Relaxed structures: PtSe2

One point defect at a time was put into strained PtSe2: Pt vacancy; Se-on-Pt antisite; H interstitial. The perfect cell has 27 atoms. Its lattice was held, and the atoms relaxed.

PtSe2 (P-3m1), under +1.5% of biaxial strain in the (0001) plane, relaxed in PBE+D3(BJ) (VASP):
{"group": "P-3m1", "cell": {"a": 3.828, "c": 4.722}, "sites": [["Pt", "1a", 0, 0, 0], ["Se", "2d", "1/3", "2/3", 0.2646]]}

A neutral Pt vacancy in PtSe2 (P-3m1), under +1.5% of biaxial strain in the (0001) plane, 27-atom cell, relaxed in PBE+D3(BJ) (VASP):
{"group": "C2/m", "cell": {"a": 11.539, "b": 11.484, "c": 8.14, "beta": 90.38}, "sites": [["Pt", "4h", 0, 0.3356, 0.5], ["Pt", "4i", 0.1686, 0.5, 0.8358], ["Pt", "8j", 0.1729, 0.1691, 0.8309], ["Se", "4i", 0.0343, 0, 0.7802], ["Se", "4i", 0.1443, 0.5, 0.525], ["Se", "4i", 0.1863, 0.5, 0.1458], ["Se", "8j", 0.0249, 0.3335, 0.8128], ["Se", "8j", 0.1629, 0.1847, 0.5243], ["Se", "8j", 0.1842, 0.1626, 0.1372]]}

A neutral Se-on-Pt antisite in PtSe2 (P-3m1), under +1.5% of biaxial strain in the (0001) plane, 27-atom cell, relaxed in PBE+D3(BJ) (VASP):
{"group": "R-3m", "cell": {"a": 11.484, "c": 14.165}, "sites": [["Pt", "6c", 0, 0, 0.333], ["Pt", "18f", 0, 0.336, 0], ["Se", "3a", 0, 0, 0], ["Se", "18h", 0.0948, 0.5474, 0.5723], ["Se", "18h", 0.11, 0.22, 0.577], ["Se", "18h", 0.111, 0.2219, 0.2442]]}

A neutral H interstitial in PtSe2 (P-3m1), under +1.5% of biaxial strain in the (0001) plane, 27-atom cell, relaxed in PBE+D3(BJ) (VASP):
28
Lattice="-5.7422 -3.3152 -4.7216 5.7422 -3.3152 -4.7216 0 -6.6305 4.7216" pbc="T T T"
Se 0.016 -11.058 -6.024
Se -1.897 -7.786 -6.035
Se 1.919 -7.693 -6.012
Se 3.845 -4.405 -6.002
Se -3.781 -4.442 -5.944
Se -0.012 -4.442 -5.944
Pt 0.019 -6.677 -4.726
Se 0.025 -8.893 -3.502
Se 1.933 -5.518 -3.489
H -1.897 -4.254 -3.486
Se -1.897 -5.952 -3.296
Se 1.933 -7.743 -1.302
Se -1.897 -7.649 -1.323
Se 0.03 -4.377 -1.29
Pt -1.897 -9.854 -0.058
Pt -3.818 -6.593 -0.06
Pt 0.024 -6.593 -0.06
Pt -5.72 -9.941 -0.028
Pt 1.927 -9.941 -0.028
Pt 3.845 -6.659 -0.038
Pt 1.93 -3.362 -0.004
Pt -1.897 -3.292 -0.036
Se 3.845 -8.851 1.224
Se -3.809 -8.787 1.186
Se 0.015 -8.787 1.186
Se 1.923 -5.578 1.22
Se -1.897 -5.49 1.218
Se 0.015 -2.203 1.233
